In5AlP6 (Cm)

The starting structure is that of InP (F-43m), with 1/6 of the In replaced by Al in one ordered arrangement.

Method
The geometry is from PBEsol (VASP, 450 eV cutoff) under symmetry constraints. Single-point runs followed with the hybrid HSE06@PBE (GPAW). Values from the machine-learned potential MACE-MPA-0 follow a separate relaxation.

Computing times, on virtual CPUs of a shared server
Method | k-points | One run
PBEsol (VASP) | 6×3×6 | not given
HSE06@PBE (GPAW) | 3×2×3 | 5.1 min on 4 CPUs
MACE-MPA-0 | n/a | under 1 s on 1 CPU
One run is the wall time to compute the 12-atom cell from scratch, at fixed geometry with those k-points, plus any analysis of its bands, orbitals and charges, which differs between methods.

The formation energy's elemental references include orthorhombic P.

Structure
The crystal is monoclinic (Cm). Its primitive cell in extended XYZ format, in Å:
12
Lattice="0 4.1089 0 -8.22 0 0 2.056 -2.0544 8.6986" pbc="T T T"
Al -2.055 2.054 2.895
P -6.152 0 4.362
P -4.011 2.054 1.54
P -4.087 2.054 7.291
P -0.021 2.054 7.209
P -2.067 0 4.178
P -0.098 2.054 1.522
In -0.038 0 0.017
In -4.061 0 5.789
In -6.165 2.054 2.898
In -4.071 0 0.056
In -0.047 0 5.736

Al has 4 P at 2.38 to 2.42 Å; In has 4 P at 2.52 to 2.56 Å.

Properties
Property | Method and value
Band gap (eV) | PBEsol gives 0.90, HSE06@PBE gives 1.72
Formation energy (eV/atom) | PBEsol gives −0.256, MACE-MPA-0 gives −0.289
Volume per atom (Å³) | PBEsol gives 24.48, MACE-MPA-0 gives 25.59
Bulk modulus (GPa) | MACE-MPA-0 gives 73
Harmonic-mean electron mass (m_e) | PBEsol gives 0.076
Harmonic-mean hole mass (m_e) | PBEsol gives 0.17

In PBEsol the gap is direct; the valence edge is mainly P p; the conduction edge is mainly P s and In s. The tight-binding model GFN1-xTB has no result, as it failed a test of convergence.

Stability
At 0 K, MACE-MPA-0 finds no imaginary vibration in a supercell of 24 atoms.